Li4Mn2O5 (Fddd)

The starting structure is that of Na4Mn2O5 (Fddd), with Na replaced by Li.

Method
VASP relaxed the atoms and the lattice in PBE+U, with PBE PAW potentials (Li_sv, O, Mn_pv), a 520 eV cutoff, Gaussian smearing of 0.05 eV, U = 3.9 eV on Mn d and 5×5×5 k-points along the computed cell's own vectors. r2SCAN was run once at that geometry, with no U, from the same starting spins. The spins are collinear and spin–orbit coupling is left out, so no moment has an orbital part. An atom's moment is the part within a sphere round it, so the atoms' moments needn't add up to the cell's. In a test, such moments on V to Ni lay typically 0.2 to 0.4 μB from measured ordered moments. In a test, a search of spin orders like the one below ended with antiparallel spins for three in four known antiferromagnets, and with parallel ones for seven in eight ferromagnets.

Computing times, on virtual CPUs of a shared server
Method | k-points | Work | Runs | Total CPU time
PBE+U (VASP) | 5×5×5 | 1 cell of 22 atoms, relaxed | 7 | 2 h
r2SCAN (VASP) | 5×5×5 | 1 cell of 22 atoms, fixed geometry | 1 | 35 min
A total includes any relaxation, mostly from another method's geometry, and further runs for band edges, spin states, other properties or references, whose cells and meshes can differ.

The PBE+U formation energy is against the pure elements, each relaxed by the same method but with no U on Mn. It includes the fitted corrections of Wang et al. (2021) that the Materials Project uses: −0.687 eV for each O and −1.668 eV for each Mn. In a test on known compounds, such values lay typically 0.05 eV per atom from measured enthalpies, and over 0.18 in one case of ten. It doesn't show whether the crystal is stable against other compounds.

Structure
The crystal is orthorhombic (Fddd). Its 22-atom cell in extended XYZ format, in Å:
22
Lattice="2.8244 4.4534 0 -2.8244 4.4534 0 2.8244 0 8.7893" pbc="T T T"
Li 4.388 4.342 7.168
Li 2.976 6.569 6.016
Li -1.564 4.342 1.621
Li 1.261 4.565 7.168
Li 2.673 2.338 6.016
Li -0.151 6.569 2.773
Li 0.151 2.338 2.773
Li 1.564 4.565 1.621
O 1.412 2.227 4.395
O 0 4.453 5.696
O 1.412 6.68 1.358
O 1.412 6.68 7.431
O 0 4.453 3.036
O 2.824 4.453 5.753
O 2.824 4.453 3.093
O 1.412 2.227 7.488
O 0 0 0
O 1.412 2.227 1.302
Mn 1.412 4.255 4.395
Mn 0 2.028 0
Mn 0 6.878 0
Mn 1.412 0.198 4.395

Spin moments in μB, in the same order of atoms:
PBE+U: 0.00 0.00 0.00 0.00 0.00 0.00 0.00 0.00 0.00 0.00 0.00 0.00 0.00 0.00 0.00 0.00 0.00 0.00 3.70 3.70 −3.70 −3.70
r2SCAN: 0.00 0.00 0.00 0.00 0.00 0.00 0.00 0.00 0.00 0.00 0.00 0.00 0.00 0.00 0.00 0.00 0.00 0.00 3.51 3.51 −3.51 −3.51

Results
Net spin moment of the 22-atom cell: PBE+U gives 0.00 μB, r2SCAN gives 0.00 μB
Formation energy: PBE+U gives −2.141 eV/atom
Volume: PBE+U gives 10.05 Å³ per atom

In PBE+U the state given has antiparallel spins that cancel, and a gap at the computed k-points. Its spins started with sizes of 5 μB on Mn. The crystal was first relaxed from a start with parallel spins, and two other patterns of signs were then tried at that geometry. The lower lay 97 meV per atom of Mn below the first state, so it was relaxed in its turn and is the one given. The first had parallel spins, with a net moment of 16.00 μB for this cell. An order that wasn't tried may lie lower. The relaxation kept the symmetry of the atoms and their starting spins. Any distortions of under 0.02 Å were then averaged out.